Relaxed structures: Ti4Co3

In Ti4Co3, every Co atom was replaced by Ru or Ir. Each began in the structure of Ti4Co3, and the atoms and the lattice relaxed within its symmetry.

Ti4Ru3 (R-3), held on the lattice of Ti4Co3, relaxed in PBEsol:
{"group": "R-3", "cell": {"a": 11.129, "c": 5.1}, "sites": [["Ru", "18f", 0.0471, 0.8096, 0.6675], ["Ti", "3a", 0, 0, 0], ["Ti", "3b", 0, 0, 0.5], ["Ti", "18f", 0.0481, 0.8077, 0.1663]]}

Ti4Ru3 (R-3), held on the lattice of Ti4Co3, relaxed in r2SCAN:
{"group": "R-3", "cell": {"a": 11.305, "c": 5.234}, "sites": [["Ru", "18f", 0.047, 0.8099, 0.6686], ["Ti", "3a", 0, 0, 0], ["Ti", "3b", 0, 0, 0.5], ["Ti", "18f", 0.0482, 0.8067, 0.1669]]}
